Relaxed structures: Na6CS

In Na6CS, every Na atom was replaced by Li or Ag. Each began in the structure of Na6CS, and the atoms and the lattice relaxed within its symmetry.

Ag6CS (P-6m2), held on the lattice of Na6CS, relaxed in PBEsol (VASP):
{"group": "P-6m2", "cell": {"a": 4.777, "c": 8.563}, "sites": [["Ag", "1a", 0, 0, 0], ["Ag", "1b", 0, 0, 0.5], ["Ag", "2h", "1/3", "2/3", 0.3351], ["Ag", "2i", "2/3", "1/3", 0.2577], ["C", "1f", "2/3", "1/3", 0.5], ["S", "1c", "1/3", "2/3", 0]]}
